Relaxed structures: Hf4ZrTiS2Se10

Biaxial strain was applied to Hf4ZrTiS2Se10 in the (001) plane. Positive strain is tensile. Indices refer to the conventional cell of the ordered crystal (P1). The atoms and the rest of the lattice relaxed, so that the only stress is the imposed one.

Hf4ZrTiS2Se10 (P1), relaxed in r2SCAN+D3(BJ) (VASP):
18
Lattice="1.8529 -6.9038 -0.0087 7.4136 -0.0019 -0.0002 3.7084 2.4545 8.5206" pbc="T T T"
S 1.855 -1.732 0.281
S 5.558 -1.738 0.294
Se 3.709 0.393 2.616
Se 7.414 0.384 2.632
Hf 1.863 -1.504 2.808
Hf 5.552 -1.499 2.816
Se 7.413 -3.377 3.007
Se 3.708 -3.377 3.113
Se 9.335 -1.144 5.446
Se 5.496 -1.139 5.453
Zr 7.413 -2.991 5.667
Ti 11.12 -2.98 5.672
Se 9.335 -4.85 5.891
Se 5.494 -4.847 5.897
Se 11.122 -2.573 8.21
Se 7.414 -2.573 8.305
Hf 7.423 2.422 8.51
Hf 11.114 2.425 8.516

Hf4ZrTiS2Se10 (P1), +1% biaxial strain in the (001) plane, relaxed in r2SCAN+D3(BJ) (VASP):
18
Lattice="1.8714 -6.973 -0.0089 7.4879 -0.0019 -0.0001 3.7458 2.4793 8.4807" pbc="T T T"
S 1.874 -1.725 0.268
S 5.613 -1.731 0.281
Se 3.747 0.374 2.617
Se 7.488 0.363 2.633
Hf 1.882 -1.519 2.795
Hf 5.607 -1.514 2.803
Se 7.488 -3.386 2.979
Se 3.745 -3.387 3.084
Se 5.551 -1.175 5.44
Se 9.429 -1.18 5.434
Zr 7.486 -3.022 5.641
Ti 11.229 -3.009 5.646
Se 9.43 -4.874 5.85
Se 5.549 -4.872 5.856
Se 11.234 -2.623 8.184
Se 7.488 -2.624 8.278
Hf 7.499 2.446 8.47
Hf 11.225 2.448 8.476

Hf4ZrTiS2Se10 (P1), +1% biaxial strain in the (001) plane, relaxed in rev-vdW-DF2 (VASP) (doubtful: the cells may differ in a second way, such as a distortion that only some of them made, so their differences needn't come from the stated change):
18
Lattice="1.8677 -6.9473 -0.0053 7.462 -0.0049 0.0001 3.7321 2.4641 8.4544" pbc="T T T"
S 5.595 -1.752 0.268
S 1.877 -1.747 0.257
Se 3.732 0.401 2.624
Se 7.473 0.385 2.644
Hf 1.874 -1.519 2.775
Hf 5.597 -1.511 2.807
Se 7.458 -3.411 2.958
Se 3.735 -3.41 3.073
Se 9.412 -1.156 5.441
Se 5.549 -1.139 5.439
Zr 7.424 -3.024 5.631
Ti 11.131 -2.992 5.618
Se 5.554 -4.901 5.828
Se 9.413 -4.883 5.813
Se 11.201 -2.594 8.179
Se 7.462 -2.589 8.264
Hf 7.481 2.43 8.448
Hf 11.182 2.429 8.436

Hf4ZrTiS2Se10 (P1), +2% biaxial strain in the (001) plane, relaxed in r2SCAN+D3(BJ) (VASP):
18
Lattice="1.89 -7.0419 -0.0124 7.5621 -0.0019 -0.0002 3.7828 2.5071 8.445" pbc="T T T"
S 1.894 -1.716 0.256
S 5.669 -1.724 0.268
Se 7.562 0.344 2.633
Se 3.785 0.355 2.618
Hf 1.901 -1.532 2.782
Hf 5.662 -1.528 2.791
Se 7.563 -3.393 2.952
Se 3.782 -3.395 3.056
Se 5.607 -1.208 5.427
Se 9.523 -1.212 5.421
Zr 7.557 -3.051 5.615
Ti 11.336 -3.037 5.619
Se 5.606 -4.896 5.816
Se 9.524 -4.895 5.81
Se 11.346 -2.67 8.157
Se 7.563 -2.672 8.251
Hf 7.573 2.474 8.436
Hf 11.335 2.476 8.44

Hf4ZrTiS2Se10 (P1), +2% biaxial strain in the (001) plane, relaxed in rev-vdW-DF2 (VASP):
18
Lattice="1.8862 -7.0159 -0.0078 7.5358 -0.0049 -0.0009 3.7679 2.4904 8.4158" pbc="T T T"
S 1.886 -1.736 0.242
S 5.649 -1.745 0.253
Se 3.771 0.379 2.625
Se 7.537 0.366 2.64
Hf 1.895 -1.532 2.775
Hf 5.643 -1.528 2.785
Se 7.535 -3.418 2.931
Se 3.769 -3.417 3.037
Se 5.589 -1.183 5.429
Se 9.49 -1.188 5.422
Zr 7.535 -3.045 5.599
Ti 11.301 -3.03 5.603
Se 5.585 -4.908 5.78
Se 9.49 -4.91 5.774
Se 11.308 -2.641 8.146
Se 7.538 -2.639 8.24
Hf 7.545 2.452 8.401
Hf 11.295 2.453 8.406

Hf4ZrTiS2Se10 (P1), +3% biaxial strain in the (001) plane, relaxed in r2SCAN+D3(BJ) (VASP):
18
Lattice="1.9085 -7.111 -0.015 7.6362 -0.0019 -0.0001 3.82 2.5345 8.4076" pbc="T T T"
S 1.913 -1.708 0.244
S 5.724 -1.716 0.256
Se 3.822 0.335 2.618
Se 7.635 0.323 2.634
Hf 1.92 -1.545 2.769
Hf 5.716 -1.542 2.778
Se 7.637 -3.399 2.924
Se 3.819 -3.403 3.029
Se 5.661 -1.244 5.414
Se 9.616 -1.246 5.408
Zr 7.635 -3.08 5.588
Ti 11.451 -3.065 5.593
Se 5.659 -4.917 5.776
Se 9.616 -4.917 5.77
Se 11.457 -2.719 8.13
Se 7.636 -2.721 8.223
Hf 7.648 2.5 8.398
Hf 11.446 2.502 8.404

Hf4ZrTiS2Se10 (P1), +3% biaxial strain in the (001) plane, relaxed in rev-vdW-DF2 (VASP):
18
Lattice="1.9047 -7.0848 -0.0118 7.6097 -0.005 -0.0009 3.8048 2.5192 8.3809" pbc="T T T"
S 1.904 -1.727 0.229
S 5.704 -1.737 0.24
Se 7.61 0.346 2.639
Se 3.809 0.359 2.625
Hf 1.915 -1.545 2.764
Hf 5.696 -1.542 2.772
Se 7.61 -3.423 2.904
Se 3.805 -3.423 3.009
Se 5.643 -1.217 5.417
Se 9.582 -1.22 5.409
Zr 7.61 -3.072 5.573
Ti 11.415 -3.059 5.58
Se 5.639 -4.927 5.74
Se 9.582 -4.929 5.734
Se 11.418 -2.688 8.12
Se 7.612 -2.687 8.214
Hf 7.619 2.479 8.366
Hf 11.405 2.48 8.373

Hf4ZrTiS2Se10 (P1), +3% biaxial strain in the (001) plane, other dimensions held, relaxed in r2SCAN+D3(BJ) (VASP):
18
Lattice="1.9085 -7.1111 -0.0088 7.6362 -0.0019 -0.0002 3.8198 2.5279 8.5205" pbc="T T T"
S 1.912 -1.707 0.272
S 5.724 -1.714 0.284
Se 3.821 0.333 2.631
Se 7.635 0.321 2.646
Hf 1.92 -1.548 2.808
Hf 5.717 -1.544 2.815
Se 7.637 -3.401 2.992
Se 3.818 -3.404 3.095
Se 5.66 -1.25 5.464
Se 9.614 -1.253 5.457
Zr 7.636 -3.085 5.666
Ti 11.455 -3.07 5.673
Se 5.658 -4.921 5.885
Se 9.616 -4.922 5.879
Se 11.457 -2.725 8.221
Se 7.636 -2.728 8.315
Hf 7.647 2.494 8.512
Hf 11.447 2.496 8.518

Hf4ZrTiS2Se10 (P1), +3% biaxial strain in the (001) plane, other dimensions held, relaxed in rev-vdW-DF2 (VASP):
18
Lattice="1.9047 -7.0849 -0.0042 7.6097 -0.005 0.0002 3.806 2.5113 8.4909" pbc="T T T"
S 1.906 -1.727 0.258
S 5.705 -1.735 0.269
Se 3.809 0.357 2.638
Se 7.613 0.343 2.654
Hf 1.913 -1.547 2.798
Hf 5.699 -1.544 2.811
Se 7.61 -3.426 2.971
Se 3.807 -3.425 3.078
Se 5.647 -1.223 5.466
Se 9.583 -1.229 5.461
Zr 7.605 -3.085 5.652
Ti 11.405 -3.054 5.656
Se 5.642 -4.936 5.849
Se 9.586 -4.936 5.842
Se 11.42 -2.696 8.213
Se 7.613 -2.695 8.303
Hf 7.621 2.472 8.478
Hf 11.406 2.474 8.481
